Relaxed structures: Sc5Al3

In Sc5Al3, every Al atom was replaced by Ga, In or Tl. Each began in the structure of Sc5Al3, and the atoms and the lattice relaxed within its symmetry.

Sc5Al3 (P4/mmm), relaxed in PBEsol (ABINIT):
{"group": "P4/mmm", "cell": {"a": 3.123, "c": 16.53}, "sites": [["Al", "1b", 0, 0, 0.5], ["Al", "2h", 0.5, 0.5, 0.1181], ["Sc", "1a", 0, 0, 0], ["Sc", "2g", 0, 0, 0.2356], ["Sc", "2h", 0.5, 0.5, 0.3812]]}
